Relaxed structures: ScB2

In ScB2, one Sc atom in 8 was replaced by Sr, Sn or Sb. All runs used one cell of 24 atoms, in which the atoms and the lattice relaxed.

Sr substituting for Sc in ScB2 (P6/mmm), 1 in 8, relaxed in r2SCAN:
{"group": "P6/mmm", "cell": {"a": 6.35, "c": 7.257}, "sites": [["B", "4h", "1/3", "2/3", 0.2551], ["B", "12o", 0.1703, 0.3407, 0.2617], ["Sc", "1b", 0, 0, 0.5], ["Sc", "3f", 0, 0.5, 0], ["Sc", "3g", 0, 0.5, 0.5], ["Sr", "1a", 0, 0, 0]]}

Sr substituting for Sc in ScB2 (P6/mmm), 1 in 8, relaxed in PBEsol:
{"group": "P6/mmm", "cell": {"a": 6.312, "c": 7.173}, "sites": [["B", "4h", "1/3", "2/3", 0.2552], ["B", "12o", 0.17, 0.34, 0.2618], ["Sc", "1b", 0, 0, 0.5], ["Sc", "3f", 0, 0.5, 0], ["Sc", "3g", 0, 0.5, 0.5], ["Sr", "1a", 0, 0, 0]]}

Sr substituting for Sc in ScB2 (P6/mmm), 1 in 8, relaxed in r2SCAN+SOC:
{"group": "P6/mmm", "cell": {"a": 6.35, "c": 7.256}, "sites": [["B", "4h", "1/3", "2/3", 0.2551], ["B", "12o", 0.1703, 0.3406, 0.2616], ["Sc", "1b", 0, 0, 0.5], ["Sc", "3f", 0, 0.5, 0], ["Sc", "3g", 0, 0.5, 0.5], ["Sr", "1a", 0, 0, 0]]}

Sr substituting for Sc in ScB2 (P6/mmm), 1 in 8, relaxed in HSE06:
{"group": "P6/mmm", "cell": {"a": 6.338, "c": 7.221}, "sites": [["B", "4h", "1/3", "2/3", 0.2552], ["B", "12o", 0.1703, 0.3406, 0.2613], ["Sc", "1b", 0, 0, 0.5], ["Sc", "3f", 0, 0.5, 0], ["Sc", "3g", 0, 0.5, 0.5], ["Sr", "1a", 0, 0, 0]]}

Sn substituting for Sc in ScB2 (P6/mmm), 1 in 8, relaxed in r2SCAN:
{"group": "P6/mmm", "cell": {"a": 6.266, "c": 7.129}, "sites": [["B", "4h", "1/3", "2/3", 0.2481], ["B", "12o", 0.1688, 0.3375, 0.257], ["Sc", "1b", 0, 0, 0.5], ["Sc", "3f", 0, 0.5, 0], ["Sc", "3g", 0, 0.5, 0.5], ["Sn", "1a", 0, 0, 0]]}

Sn substituting for Sc in ScB2 (P6/mmm), 1 in 8, relaxed in PBEsol:
{"group": "P6/mmm", "cell": {"a": 6.234, "c": 7.049}, "sites": [["B", "4h", "1/3", "2/3", 0.2481], ["B", "12o", 0.1688, 0.3376, 0.2577], ["Sc", "1b", 0, 0, 0.5], ["Sc", "3f", 0, 0.5, 0], ["Sc", "3g", 0, 0.5, 0.5], ["Sn", "1a", 0, 0, 0]]}

Sn substituting for Sc in ScB2 (P6/mmm), 1 in 8, relaxed in r2SCAN+SOC:
{"group": "P6/mmm", "cell": {"a": 6.266, "c": 7.127}, "sites": [["B", "4h", "1/3", "2/3", 0.248], ["B", "12o", 0.1688, 0.3375, 0.257], ["Sc", "1b", 0, 0, 0.5], ["Sc", "3f", 0, 0.5, 0], ["Sc", "3g", 0, 0.5, 0.5], ["Sn", "1a", 0, 0, 0]]}

Sn substituting for Sc in ScB2 (P6/mmm), 1 in 8, relaxed in HSE06:
{"group": "P6/mmm", "cell": {"a": 6.257, "c": 7.079}, "sites": [["B", "4h", "1/3", "2/3", 0.2479], ["B", "12o", 0.1689, 0.3378, 0.2565], ["Sc", "1b", 0, 0, 0.5], ["Sc", "3f", 0, 0.5, 0], ["Sc", "3g", 0, 0.5, 0.5], ["Sn", "1a", 0, 0, 0]]}

Sb substituting for Sc in ScB2 (P6/mmm), 1 in 8, relaxed in r2SCAN:
{"group": "P6/mmm", "cell": {"a": 6.258, "c": 7.203}, "sites": [["B", "4h", "1/3", "2/3", 0.2492], ["B", "12o", 0.1688, 0.3377, 0.2607], ["Sb", "1a", 0, 0, 0], ["Sc", "1b", 0, 0, 0.5], ["Sc", "3f", 0, 0.5, 0], ["Sc", "3g", 0, 0.5, 0.5]]}

Sb substituting for Sc in ScB2 (P6/mmm), 1 in 8, relaxed in PBEsol:
{"group": "P6/mmm", "cell": {"a": 6.227, "c": 7.114}, "sites": [["B", "4h", "1/3", "2/3", 0.2491], ["B", "12o", 0.1688, 0.3376, 0.261], ["Sb", "1a", 0, 0, 0], ["Sc", "1b", 0, 0, 0.5], ["Sc", "3f", 0, 0.5, 0], ["Sc", "3g", 0, 0.5, 0.5]]}

Sb substituting for Sc in ScB2 (P6/mmm), 1 in 8, relaxed in r2SCAN+SOC:
{"group": "P6/mmm", "cell": {"a": 6.258, "c": 7.203}, "sites": [["B", "4h", "1/3", "2/3", 0.2492], ["B", "12o", 0.1688, 0.3377, 0.2607], ["Sb", "1a", 0, 0, 0], ["Sc", "1b", 0, 0, 0.5], ["Sc", "3f", 0, 0.5, 0], ["Sc", "3g", 0, 0.5, 0.5]]}

Sb substituting for Sc in ScB2 (P6/mmm), 1 in 8, relaxed in HSE06:
{"group": "P6/mmm", "cell": {"a": 6.247, "c": 7.164}, "sites": [["B", "4h", "1/3", "2/3", 0.2493], ["B", "12o", 0.1688, 0.3376, 0.2606], ["Sb", "1a", 0, 0, 0], ["Sc", "1b", 0, 0, 0.5], ["Sc", "3f", 0, 0.5, 0], ["Sc", "3g", 0, 0.5, 0.5]]}
